Computed properties of SrMoAsO6 (P312)

SrMoAsO6 was built from BaMoSbO6 (P312) by replacing Sb by As, then replacing Ba by Sr.

Method
r2SCAN: meta-GGA DFT (our DFT code), gave the structure
HSE06: hybrid DFT (our DFT code), relaxed for itself
PBEsol: plane-wave DFT (our DFT code), relaxed for itself
PET-OMat-S: machine-learned potential, relaxed for itself

Computing times, on virtual CPUs of a shared AMD EPYC server
Method | k-points | One run
r2SCAN (our DFT code) | 8×8×6 | 59 s on 1 CPU
r2SCAN (VASP) | 8×8×6 | not given
PBEsol (our DFT code) | 8×8×6 | 38 s on 1 CPU
MGGAC (VASP) | 8×8×6 | not given
LAK (VASP) | 8×8×6 | not given
HSE06 (our DFT code) | 8×8×6 | 58 s on 6 CPUs
PET-OMat-S | n/a | under 1 s on 1 CPU
PBEsol+DMFT (w2dynamics) | 8×8×6 | not given
One run is the wall time to compute the 9-atom cell from scratch, at fixed geometry with those k-points, plus any analysis of its bands, orbitals and charges, which differs between methods. DMFT's k-points and times are for primitive cells, which can have fewer atoms, and one run covers its bands and all the iterations of its loop.

HSE06 tends to make a metal's bands too wide and its moments too large, so a GGA is often nearer to measurement. The density of states is a broadened average over interpolated bands, and can be 20% or more from the value at the Fermi level itself.

Structure
data_SrMoAsO6
_symmetry_space_group_name_H-M 'P312'
_symmetry_Int_Tables_number 149
_cell_length_a 5.123
_cell_length_b 5.123
_cell_length_c 5.307
_cell_angle_alpha 90
_cell_angle_beta 90
_cell_angle_gamma 120
loop_
_atom_site_label
_atom_site_fract_x
_atom_site_fract_y
_atom_site_fract_z
O1 0.6141 0.0129 0.299
Mo1 0.3333 0.6667 0.5
As1 0.6667 0.3333 0.5
Sr1 0 0 0

Properties
Property | r2SCAN | HSE06 | PBEsol | PET-OMat-S
Formation energy (eV/atom) | −2.137 | −1.964 | −2.057 | n/a
Volume per atom (Å³) | 13.40 | 13.35 | 13.34 | 13.93
Bulk modulus (GPa) | n/a | n/a | 101 | 96
Density of states at E_F (states/eV per atom) | 0.29 | 0.23 | 0.29 | n/a
Shear modulus (GPa) | n/a | n/a | 43 | 34
Debye temperature from elasticity (K) | n/a | n/a | 417 | 376
Highest phonon at Γ (cm⁻¹) | 740 | 760 | 723 | 703

It has no band gap in r2SCAN, and the states at the Fermi level are mainly Mo d and O p. It has none in HSE06 either. Dynamical mean-field theory (PBEsol+DMFT in w2dynamics; U = 3.7 eV and J = 0.53 eV on Mo d; a static U of 2 eV on As p and 8 eV on O p) describes the paramagnet at 600 K. Such results depend on U and J, and some true Mott insulators stay metals. The paramagnet is a bad metal, in which d electrons of Mo scatter too strongly to form quasiparticles, so it has no mass enhancement. It has no large unscreened d moment.

Stability
At 0 K, r2SCAN finds no imaginary vibration at the zone centre.